Monoclinic AlIn3AsSb3 from first principles

This crystal was derived from In4AsSb3 (Pmm2; itself made from InSb by substitution) by rearranging the As and Sb atoms into a pattern of space group I-42m, then replacing 25% of the In by Al in an ordered pattern.

The geometry is from r2SCAN (VASP, 450 eV cutoff) under symmetry constraints. Single-point runs followed with the hybrid HSE06 (VASP). Values from PBEsol (VASP) follow a separate relaxation.

Computing times, on virtual CPUs of a shared Intel Xeon server
Method | k-points | One run
r2SCAN (VASP) | 5×5×5 | 4.1 min on 2 CPUs
PBEsol (VASP) | 5×5×5 | 4.9 min on 1 CPU
OFR2 (VASP) | 5×5×5 | 3.2 min on 2 CPUs
HSE06 (VASP) | 3×3×3 | 2.3 min on 16 CPUs
One run is the wall time to compute the 8-atom cell from scratch, at fixed geometry with those k-points, plus any analysis of its bands, orbitals and charges, which differs between methods.

Spin-orbit coupling is left out of the properties listed below, though the crystal holds Sb. The hardness isn't simulated, but is estimated as 0.151 times the shear modulus, by Teter's empirical rule. In tests on known covalent crystals, that was typically within 20% of the measured hardness, and at times 50% off. It leaves out the hardening of real samples by alloying, dopants and other defects.

data_AlIn3AsSb3
_symmetry_space_group_name_H-M 'Cm'
_symmetry_Int_Tables_number 8
_cell_length_a 8.963
_cell_length_b 8.984
_cell_length_c 7.738
_cell_angle_alpha 90
_cell_angle_beta 125.11
_cell_angle_gamma 90
loop_
_atom_site_label
_atom_site_fract_x
_atom_site_fract_y
_atom_site_fract_z
As1 0.869 0 0.7589
Sb1 0.3901 0 0.7585
Al1 0.7575 0 0.9879
In1 0.2354 0 0.9944
In2 0.253 0.2614 0.5086
Sb2 0.3705 0.2619 0.2406

At 0 K, PBEsol finds no imaginary vibration at the zone centre.

Property | r2SCAN | HSE06 | PBEsol
Band gap (eV) | 0.41 | 0.65 | 0.02
Formation energy (eV/atom) | −0.285 | n/a | −0.115
Volume per atom (Å³) | 31.86 | n/a | 31.48
Bulk modulus (GPa) | 50 | n/a | 48
Vickers hardness estimate (GPa) | 4.0 | n/a | 3.6

In r2SCAN the gap is direct; the valence edge is mainly Sb p; the conduction edge is mainly In s and Sb s.